Tetragonal Nb4W5Mo from first principles

The starting structure is a calculated one from the Alexandria database (agm003647859).

Our DFT code relaxed the cell in r2SCAN, with our DFT code's soft PAW datasets, plane waves to 500 eV, Gaussian smearing of 0.1 eV. A copy was also relaxed with PBEsol (our DFT code) and the machine-learned potential SevenNet-l3i5.

Computing times, on virtual CPUs of a shared AMD EPYC server
Method | k-points | One run
r2SCAN (our DFT code) | 11×11×2 | 55 s on 1 CPU
r2SCAN (VASP) | 11×11×2 | not given
PBEsol (our DFT code) | 11×11×2 | 46 s on 1 CPU
r2SCAN+SOC (our DFT code) | 11×11×2 | 67 s on 2 CPUs
HSE06 (our DFT code) | 10×10×2 | 39 s on 6 CPUs
SevenNet-l3i5 | n/a | under 1 s on 1 CPU
One run is the wall time to compute the 10-atom cell from scratch, at fixed geometry with those k-points, plus any analysis of its bands, orbitals and charges, which differs between methods.

The density of states is a broadened average over interpolated bands, and can be 20% or more from the value at the Fermi level itself.

Property | r2SCAN | PBEsol | SevenNet-l3i5
Formation energy (eV/atom) | −0.047 | −0.057 | −0.097
Volume per atom (Å³) | 16.58 | 16.27 | 16.85
Bulk modulus (GPa) | n/a | 261 | 245
Density of states at E_F (states/eV per atom) | 0.49 | 0.50 | n/a
Shear modulus (GPa) | n/a | 100 | 56
Debye temperature from elasticity (K) | n/a | 351 | 266
Highest phonon at Γ (cm⁻¹) | n/a | 268 | 208

It has no band gap in r2SCAN, and the states at the Fermi level are mainly W d and Nb d. It has none in HSE06 either.

At 0 K, PBEsol finds no imaginary vibration at the zone centre.

{"space_group": "P4/mmm (No. 123)", "abc_angstrom": [3.209, 3.209, 16.109], "angles": [90, 90, 90], "sites": [["Nb", "2g", 0, 0, 0.1007], ["Nb", "2g", 0, 0, 0.3017], ["Mo", "1b", 0, 0, 0.5], ["W", "1c", 0.5, 0.5, 0], ["W", "2h", 0.5, 0.5, 0.2019], ["W", "2h", 0.5, 0.5, 0.4036]]}